Relaxed structures: ZrTiO4

Biaxial strain was applied to ZrTiO4 in the (010) plane. Positive strain is tensile. Indices refer to the conventional cell of the ordered crystal (P2/c). On the tetragonal axes of the simpler crystal in which Ti and Zr aren't told apart, (010) is of the type {110}. The atoms and the rest of the lattice relaxed, so that the only stress is the imposed one.

ZrTiO4 (P2/c), -1% biaxial strain in the (010) plane, relaxed in PBEsol (VASP):
{"group": "P2/c", "cell": {"a": 5.422, "b": 5.56, "c": 5.703, "beta": 117.82}, "sites": [["O", "4g", 0.1955, 0.3868, 0.654], ["O", "4g", 0.2844, 0.1336, 0.3333], ["Ti", "2e", 0, 0.3778, 0.25], ["Zr", "2f", 0.5, 0.1329, 0.75]]}

ZrTiO4 (P2/c), +1% biaxial strain in the (010) plane, relaxed in PBEsol (VASP):
{"group": "P2/c", "cell": {"a": 5.532, "b": 5.428, "c": 5.818, "beta": 117.82}, "sites": [["O", "4g", 0.1929, 0.3864, 0.6508], ["O", "4g", 0.2861, 0.1329, 0.3389], ["Ti", "2e", 0, 0.378, 0.25], ["Zr", "2f", 0.5, 0.1325, 0.75]]}

ZrTiO4 (P2/c), +2% biaxial strain in the (010) plane, relaxed in PBEsol (VASP):
{"group": "P2/c", "cell": {"a": 5.586, "b": 5.362, "c": 5.876, "beta": 117.82}, "sites": [["O", "4g", 0.1916, 0.3861, 0.6494], ["O", "4g", 0.287, 0.1326, 0.3416], ["Ti", "2e", 0, 0.378, 0.25], ["Zr", "2f", 0.5, 0.1323, 0.75]]}

ZrTiO4 (P2/c), +2% biaxial strain in the (010) plane, other dimensions held, relaxed in PBEsol (VASP):
{"group": "P2/c", "cell": {"a": 5.586, "b": 5.494, "c": 5.876, "beta": 117.82}, "sites": [["O", "4g", 0.1923, 0.3863, 0.65], ["O", "4g", 0.2873, 0.1331, 0.3411], ["Ti", "2e", 0, 0.3785, 0.25], ["Zr", "2f", 0.5, 0.1323, 0.75]]}
